Relaxed structures: SnSi4C5

One point defect at a time was put into SnSi4C5: C vacancy (site 2 of 5); Sn-on-Si antisite (site 1 of 4); H interstitial. The perfect cell has 40 atoms. Its lattice was held, and the atoms relaxed.

A neutral C vacancy (site 2 of 5) in SnSi4C5 (R3m), 40-atom cell, spin-polarized, relaxed in PBEsol (VASP):
{"group": "R3m", "cell": {"a": 6.347, "c": 39.21}, "sites": [["C", "3a", 0, 0, 0.0998], ["C", "3a", 0, 0, 0.3694], ["C", "3a", 0, 0, 0.497], ["C", "3a", 0, 0, 0.6396], ["C", "9b", 0.0001, 0.5001, 0.1001], ["C", "9b", 0.0005, 0.5002, 0.3694], ["C", "9b", 0.0027, 0.5013, 0.8935], ["C", "9b", 0.1673, 0.3345, 0.9733], ["C", "9b", 0.1679, 0.3359, 0.8302], ["Si", "3a", 0, 0, 0.0515], ["Si", "3a", 0, 0, 0.3209], ["Si", "3a", 0, 0, 0.4488], ["Si", "3a", 0, 0, 0.8438], ["Si", "9b", 0.0005, 0.5002, 0.0517], ["Si", "9b", 0.1667, 0.3334, 0.7819], ["Si", "9b", 0.1668, 0.3337, 0.1794], ["Si", "9b", 0.1669, 0.3338, 0.6545], ["Sn", "3a", 0, 0, 0.5839], ["Sn", "9b", 0.0218, 0.5109, 0.5835]]}

A neutral Sn-on-Si antisite (site 1 of 4) in SnSi4C5 (R3m), 40-atom cell, relaxed in PBEsol (VASP):
{"group": "R3m", "cell": {"a": 6.347, "c": 39.21}, "sites": [["C", "3a", 0, 0, 0.0982], ["C", "3a", 0, 0, 0.3699], ["C", "3a", 0, 0, 0.4971], ["C", "3a", 0, 0, 0.6387], ["C", "3a", 0, 0, 0.8997], ["C", "9b", 0.0015, 0.5008, 0.369], ["C", "9b", 0.0018, 0.5009, 0.8928], ["C", "9b", 0.1668, 0.3336, 0.4333], ["C", "9b", 0.168, 0.3359, 0.9737], ["C", "9b", 0.1794, 0.3587, 0.8286], ["Si", "3a", 0, 0, 0.0506], ["Si", "3a", 0, 0, 0.3222], ["Si", "3a", 0, 0, 0.4488], ["Si", "9b", 0.0016, 0.5008, 0.321], ["Si", "9b", 0.0039, 0.5019, 0.8455], ["Si", "9b", 0.1667, 0.3335, 0.3851], ["Si", "9b", 0.1688, 0.3375, 0.7812], ["Sn", "3a", 0, 0, 0.5825], ["Sn", "3a", 0, 0, 0.8468], ["Sn", "9b", 0.1708, 0.3415, 0.9184]]}

A neutral H interstitial in SnSi4C5 (R3m), 40-atom cell, relaxed in PBEsol (VASP):
41
Lattice="6.3469 0 0 3.1734 -5.4966 0 0 -3.6644 -13.07" pbc="T T T"
Si 1.561 -4.521 -12.646
Si 3.175 -7.282 -12.549
Si 6.346 -7.284 -12.548
Si 4.759 -4.538 -12.549
H 2.747 -5.206 -11.173
C 1.812 -4.666 -10.788
C 3.216 -7.346 -10.694
C 6.356 -7.289 -10.691
C 4.835 -4.541 -10.694
Sn 7.951 -6.461 -9.692
Sn 4.774 -6.376 -9.74
Sn 6.46 -3.685 -9.746
Sn 3.263 -3.588 -9.692
C 4.757 -6.366 -7.561
C 7.927 -6.365 -7.536
C 3.167 -3.615 -7.536
C 6.345 -3.618 -7.538
Si 3.175 -5.453 -6.969
Si 6.338 -5.448 -6.962
Si 1.579 -2.698 -6.962
Si 4.762 -2.704 -6.955
C 3.172 -5.451 -5.086
C 6.342 -5.453 -5.082
C 1.585 -2.698 -5.082
C 4.756 -2.701 -5.077
Si 4.756 -4.535 -4.475
Si 7.931 -4.534 -4.486
Si 3.17 -1.785 -4.47
Si 6.344 -1.785 -4.475
C 4.754 -4.532 -2.582
C 7.928 -4.533 -2.595
C 3.168 -1.784 -2.576
C 6.341 -1.785 -2.582
Si 3.163 -5.446 -1.998
Si 6.347 -5.444 -1.988
Si 1.58 -2.708 -1.988
Si 4.756 -2.701 -1.974
C 3.153 -5.44 -0.108
C 6.345 -5.444 -0.1
C 1.579 -2.705 -0.1
C 4.759 -2.703 -0.081
